CrFe2P12 (P21/c)

The starting structure is that of FeP4 (P21/c), with the Fe on one of its sites replaced by Cr.

VASP relaxed the atoms and the lattice in PBE, with PBE PAW potentials (P, Cr_pv, Fe_pv), a 520 eV cutoff, Gaussian smearing of 0.1 eV and 6×2×4 k-points along the computed cell's own vectors. The spins are collinear and spin–orbit coupling is left out, so no moment has an orbital part. An atom's moment is the part within a sphere round it, so the atoms' moments needn't add up to the cell's. In a test, such moments on V to Ni lay typically 0.2 to 0.4 μB from measured ordered moments. In a test, a search of spin orders like the one below ended with antiparallel spins for three in four known antiferromagnets, and with parallel ones for seven in eight ferromagnets.

Computing times, on virtual CPUs of a shared server
Method | k-points | Work | Runs | Total CPU time
PBE (VASP) | 6×2×4 | 1 cell of 30 atoms, relaxed | 3 | 5.1 h
A total includes any relaxation, mostly from another method's geometry, and further runs for band edges, spin states, other properties or references, whose cells and meshes can differ.

The PBE formation energy is against the pure elements, each relaxed by the same method, and has no fitted corrections. In a test on known compounds, such values lay typically 0.05 eV per atom from measured enthalpies, and over 0.18 in one case of ten. It doesn't show whether the crystal is stable against other compounds.

The crystal is monoclinic (P21/c). Its 30-atom cell in JSON:
{"lattice_angstrom": [[4.7097, 0.0, 0.0074], [0.0, 13.7237, 0.0], [-1.4167, 0.0, 6.9343]], "species": ["P", "P", "P", "P", "P", "P", "P", "P", "P", "P", "P", "P", "P", "P", "P", "P", "P", "P", "P", "P", "P", "P", "P", "P", "Cr", "Cr", "Fe", "Fe", "Fe", "Fe"], "fractional": [[0.5109, 0.2207, 0.0333], [0.4891, 0.7207, 0.4667], [0.4891, 0.7793, 0.9667], [0.5109, 0.2793, 0.5333], [0.0752, 0.2259, 0.3684], [0.9248, 0.7259, 0.1316], [0.8013, 0.9445, 0.2565], [0.1987, 0.4445, 0.2435], [0.1987, 0.0555, 0.7435], [0.8013, 0.5555, 0.7565], [0.6457, 0.1098, 0.8485], [0.3543, 0.6098, 0.6515], [0.3543, 0.8902, 0.1515], [0.6457, 0.3902, 0.3485], [0.7261, 0.8849, 0.7987], [0.2739, 0.3849, 0.7013], [0.2739, 0.1151, 0.2013], [0.7261, 0.6151, 0.2987], [0.6341, 0.4442, 0.9322], [0.3659, 0.9442, 0.5678], [0.3659, 0.5558, 0.0678], [0.6341, 0.0558, 0.4322], [0.0752, 0.2741, 0.8684], [0.9248, 0.7741, 0.6316], [0.0, 0.5, 0.5], [0.0, 0.0, 0.0], [0.861, 0.3299, 0.1183], [0.139, 0.8299, 0.3817], [0.139, 0.6701, 0.8817], [0.861, 0.1701, 0.6183]]}

Spin moments in μB, in the same order of atoms:
PBE: 0.00 0.00 0.00 0.00 0.01 0.01 −0.02 −0.02 −0.02 −0.02 −0.02 −0.02 −0.02 −0.02 −0.02 −0.02 −0.02 −0.02 0.00 0.00 0.00 0.00 0.01 0.01 1.76 1.76 0.10 0.10 0.10 0.10

Net spin moment of the 30-atom cell: PBE gives 4.00 μB
Formation energy: PBE gives −0.338 eV/atom
Volume: PBE gives 14.94 Å³ per atom

In PBE the state given has parallel spins, and no gap or one of under 0.1 eV. Its spins started with sizes of 3 μB on Cr and 3 μB on Fe. The crystal was first relaxed from a start with parallel spins, and one other pattern of signs was then tried at that geometry. The first state is the one given. The other had antiparallel spins that cancel, and lay 6 meV per atom of Cr above it. So small a difference leaves the true order open. The relaxation kept the symmetry of the atoms and their starting spins. Any distortions of under 0.02 Å were then averaged out.